Relaxed structures: CdZnSnO4

In CdZnSnO4, a fraction x of the Cd atoms was replaced by Mg. Every composition used one cell of 14 atoms with 2 of these sites, and the atoms and the lattice relaxed.

CdZnSnO4 (Pmc21), relaxed in PBE (GPAW):
{"group": "Pmc2_1", "cell": {"a": 3.283, "b": 5.276, "c": 10.785}, "sites": [["Cd", "2b", 0.5, 0.2271, 0.8013], ["O", "2a", 0, 0.0256, 0.3546], ["O", "2a", 0, 0.4787, 0.6661], ["O", "2b", 0.5, 0.0452, 0.5949], ["O", "2b", 0.5, 0.4761, 0.4543], ["Sn", "2a", 0, 0.2398, 0.5054], ["Zn", "2b", 0.5, 0.3147, 0.1234]]}

CdZnSnO4 (Pmc21), relaxed in PBE+D3(BJ) (VASP) (doubtful: it relaxed to a cell whose proportions differ from the given one's by over 8%):
{"group": "Pmc2_1", "cell": {"a": 3.166, "b": 5.357, "c": 10.031}, "sites": [["Cd", "2b", 0.5, 0.2011, 0.813], ["O", "2a", 0, 0.1071, 0.3098], ["O", "2a", 0, 0.4412, 0.6846], ["O", "2b", 0.5, 0.0162, 0.5601], ["O", "2b", 0.5, 0.4958, 0.4591], ["Sn", "2a", 0, 0.2557, 0.5005], ["Zn", "2b", 0.5, 0.2985, 0.173]]}

MgZnSnO4 (Pmc21), relaxed in PBE (GPAW):
{"group": "Pmc2_1", "cell": {"a": 3.204, "b": 5.194, "c": 10.11}, "sites": [["Mg", "2b", 0.5, 0.2363, 0.7976], ["O", "2a", 0, 0.0478, 0.8664], ["O", "2a", 0, 0.475, 0.671], ["O", "2b", 0.5, 0.0531, 0.6096], ["O", "2b", 0.5, 0.464, 0.4371], ["Sn", "2a", 0, 0.2282, 0.5004], ["Zn", "2b", 0.5, 0.3139, 0.1179]]}

MgZnSnO4 (Pmc21), relaxed in PBE+D3(BJ) (VASP):
{"group": "Pmc2_1", "cell": {"a": 3.172, "b": 5.142, "c": 9.933}, "sites": [["Mg", "2b", 0.5, 0.2215, 0.7959], ["O", "2a", 0, 0.0043, 0.8466], ["O", "2a", 0, 0.4738, 0.6801], ["O", "2b", 0.5, 0.0604, 0.6008], ["O", "2b", 0.5, 0.4965, 0.4412], ["Sn", "2a", 0, 0.2493, 0.4965], ["Zn", "2b", 0.5, 0.3021, 0.1389]]}
